Relaxed structures: CdGa2O4

In CdGa2O4, every Cd atom was replaced by Mg, Cu or Zn. Each began in the structure of CdGa2O4, and the atoms and the lattice relaxed within its symmetry.

MgGa2O4 (Fd-3m), held on the lattice of CdGa2O4, relaxed in PBEsol (VASP):
{"group": "Fd-3m", "origin": 2, "cell": {"a": 8.637}, "sites": [["Ga", "16d", 0, 0, 0.5], ["Mg", "8a", 0.125, 0.125, 0.125], ["O", "32e", 0.0125, 0.0125, 0.7375]]}
